Relaxed structures: BaFe2Al9

In BaFe2Al9, a fraction x of the Fe atoms was replaced by Ni. Every composition used one cell of 12 atoms with 2 of these sites, and the atoms and the lattice relaxed.

BaNi2Al9 (P6/mmm), relaxed in PBEsol (VASP):
{"group": "P6/mmm", "cell": {"a": 7.893, "c": 3.93}, "sites": [["Al", "3f", 0, 0.5, 0], ["Al", "6m", 0.2131, 0.4263, 0.5], ["Ba", "1a", 0, 0, 0], ["Ni", "2c", "1/3", "2/3", 0]]}
